Relaxed structures: Mg2Zn2SSeTe2

In Mg2Zn2SSeTe2, every Zn atom was replaced by Mn, Hg or Pb. Each began in the structure of Mg2Zn2SSeTe2, and the atoms and the lattice relaxed within its symmetry.

Mg2Zn2SSeTe2 (P4mm), unstable to distortion according to a learned potential, relaxed in rev-vdW-DF2 (VASP):
{"group": "P4mm", "cell": {"a": 3.917, "c": 11.542}, "sites": [["Mg", "1b", 0.5, 0.5, 0.0077], ["Mg", "1b", 0.5, 0.5, 0.4654], ["S", "1a", 0, 0, 0.0101], ["Se", "1b", 0.5, 0.5, 0.2335], ["Te", "1a", 0, 0, 0.4871], ["Te", "1b", 0.5, 0.5, 0.7499], ["Zn", "1a", 0, 0, 0.2445], ["Zn", "1a", 0, 0, 0.8017]]}

Mg2Mn2SSeTe2 (P4mm), held on the lattice of Mg2Zn2SSeTe2, spin-polarized, relaxed in rev-vdW-DF2 (VASP):
{"group": "P4mm", "cell": {"a": 3.917, "c": 11.542}, "sites": [["Mg", "1b", 0.5, 0.5, 0.0069], ["Mg", "1b", 0.5, 0.5, 0.4644], ["Mn", "1a", 0, 0, 0.2378], ["Mn", "1a", 0, 0, 0.7961], ["S", "1a", 0, 0, 0.01], ["Se", "1b", 0.5, 0.5, 0.2347], ["Te", "1a", 0, 0, 0.4954], ["Te", "1b", 0.5, 0.5, 0.7546]]}
